Relaxed structures: ZrMo2O8

A uniaxial stress strained ZrMo2O8 along [1-100]. Positive strain is tensile. The atoms and the rest of the lattice relaxed, so that the only stress is the imposed one.

ZrMo2O8 (P-3m1), -1% uniaxial strain along [1-100], relaxed in HSE06+D3 (VASP):
{"group": "C2/m", "cell": {"a": 10.052, "b": 5.889, "c": 6.119, "beta": 90.11}, "sites": [["Mo", "4i", 0.1655, 0.5, 0.7101], ["O", "4i", 0.1625, 0.5, 0.4344], ["O", "4i", 0.1669, 0, 0.1985], ["O", "8j", 0.0851, 0.2521, 0.8095], ["Zr", "2a", 0, 0, 0]]}

ZrMo2O8 (P-3m1), -1% uniaxial strain along [1-100], relaxed in rev-vdW-DF2 (VASP) (doubtful: it relaxed to a cell whose proportions differ from the given one's by over 8%):
{"group": "C2/m", "cell": {"a": 10.16, "b": 5.969, "c": 5.723, "beta": 92.3}, "sites": [["Mo", "4i", 0.1651, 0.5, 0.6973], ["O", "4i", 0.1395, 0.5, 0.3992], ["O", "4i", 0.1599, 0, 0.243], ["O", "8j", 0.0966, 0.2486, 0.817], ["Zr", "2a", 0, 0, 0]]}

ZrMo2O8 (P-3m1), -1% uniaxial strain along [1-100], relaxed in r2SCAN+D3(BJ) (VASP) (doubtful: it relaxed to a cell whose proportions differ from the given one's by over 8%):
{"group": "C2/m", "cell": {"a": 10.138, "b": 5.957, "c": 5.483, "beta": 93.34}, "sites": [["Mo", "4i", 0.1637, 0.5, 0.6915], ["O", "4i", 0.1298, 0.5, 0.383], ["O", "4i", 0.1602, 0, 0.2604], ["O", "8j", 0.1007, 0.2473, 0.819], ["Zr", "2a", 0, 0, 0]]}

ZrMo2O8 (P-3m1), +1% uniaxial strain along [1-100], relaxed in HSE06+D3 (VASP):
{"group": "C2/m", "cell": {"a": 10.262, "b": 5.845, "c": 6.032, "beta": 90.02}, "sites": [["Mo", "4i", 0.1677, 0.5, 0.2897], ["O", "4i", 0.1692, 0, 0.8103], ["O", "4i", 0.1697, 0.5, 0.5693], ["O", "8j", 0.0837, 0.2525, 0.1955], ["Zr", "2a", 0, 0, 0]]}

ZrMo2O8 (P-3m1), +1% uniaxial strain along [1-100], relaxed in rev-vdW-DF2 (VASP):
{"group": "C2/m", "cell": {"a": 10.363, "b": 5.894, "c": 5.819, "beta": 90.25}, "sites": [["Mo", "4i", 0.1671, 0.5, 0.3001], ["O", "4i", 0.1711, 0, 0.8116], ["O", "4i", 0.1745, 0.5, 0.5944], ["O", "8j", 0.0801, 0.252, 0.2081], ["Zr", "2a", 0, 0, 0]]}

ZrMo2O8 (P-3m1), +1% uniaxial strain along [1-100], relaxed in r2SCAN+D3(BJ) (VASP) (doubtful: it relaxed to a cell whose proportions differ from the given one's by over 8%):
{"group": "C2/m", "cell": {"a": 10.336, "b": 5.871, "c": 5.615, "beta": 90.36}, "sites": [["Mo", "4i", 0.1665, 0.5, 0.3066], ["O", "4i", 0.1736, 0, 0.8142], ["O", "4i", 0.1782, 0.5, 0.6096], ["O", "8j", 0.0774, 0.2527, 0.2176], ["Zr", "2a", 0, 0, 0]]}

ZrMo2O8 (P-3m1), +2% uniaxial strain along [1-100], relaxed in HSE06+D3 (VASP):
{"group": "C2/m", "cell": {"a": 10.364, "b": 5.828, "c": 5.964, "beta": 90.12}, "sites": [["Mo", "4i", 0.1684, 0.5, 0.7096], ["O", "4i", 0.1701, 0, 0.1875], ["O", "4i", 0.1717, 0.5, 0.427], ["O", "8j", 0.0833, 0.2527, 0.8023], ["Zr", "2a", 0, 0, 0]]}

ZrMo2O8 (P-3m1), +2% uniaxial strain along [1-100], relaxed in rev-vdW-DF2 (VASP):
{"group": "C2/m", "cell": {"a": 10.465, "b": 5.879, "c": 5.732, "beta": 90.04}, "sites": [["Mo", "4i", 0.168, 0.5, 0.3015], ["O", "4i", 0.1713, 0, 0.8113], ["O", "4i", 0.1755, 0.5, 0.6002], ["O", "8j", 0.0804, 0.2521, 0.2102], ["Zr", "2a", 0, 0, 0]]}

ZrMo2O8 (P-3m1), +2% uniaxial strain along [1-100], relaxed in r2SCAN+D3(BJ) (VASP) (doubtful: it relaxed to a cell whose proportions differ from the given one's by over 8%):
{"group": "C2/m", "cell": {"a": 10.439, "b": 5.867, "c": 5.502, "beta": 90.02}, "sites": [["Mo", "4i", 0.1673, 0.5, 0.309], ["O", "4i", 0.1728, 0, 0.8096], ["O", "4i", 0.177, 0.5, 0.6182], ["O", "8j", 0.0788, 0.2527, 0.219], ["Zr", "2a", 0, 0, 0]]}

ZrMo2O8 (P-3m1), +2% uniaxial strain along [1-100], other dimensions held, relaxed in HSE06+D3 (VASP):
{"group": "C2/m", "cell": {"a": 10.364, "b": 5.866, "c": 6.073, "beta": 90.0}, "sites": [["Mo", "4i", 0.1684, 0.5, 0.7155], ["O", "4i", 0.1694, 0, 0.1863], ["O", "4i", 0.1702, 0.5, 0.4381], ["O", "8j", 0.0844, 0.2532, 0.8083], ["Zr", "2a", 0, 0, 0]]}

ZrMo2O8 (P-3m1), +2% uniaxial strain along [1-100], other dimensions held, relaxed in rev-vdW-DF2 (VASP):
{"group": "C2/m", "cell": {"a": 10.465, "b": 5.924, "c": 5.874, "beta": 90.0}, "sites": [["Mo", "4i", 0.1681, 0.5, 0.7058], ["O", "4i", 0.1695, 0, 0.191], ["O", "4i", 0.1714, 0.5, 0.4143], ["O", "8j", 0.0831, 0.2524, 0.7996], ["Zr", "2a", 0, 0, 0]]}

ZrMo2O8 (P-3m1), +2% uniaxial strain along [1-100], other dimensions held, relaxed in r2SCAN+D3(BJ) (VASP):
{"group": "C2/m", "cell": {"a": 10.439, "b": 5.909, "c": 5.696, "beta": 90.0}, "sites": [["Mo", "4i", 0.1679, 0.5, 0.7002], ["O", "4i", 0.1703, 0, 0.1935], ["O", "4i", 0.1723, 0.5, 0.4013], ["O", "8j", 0.0824, 0.2528, 0.7939], ["Zr", "2a", 0, 0, 0]]}
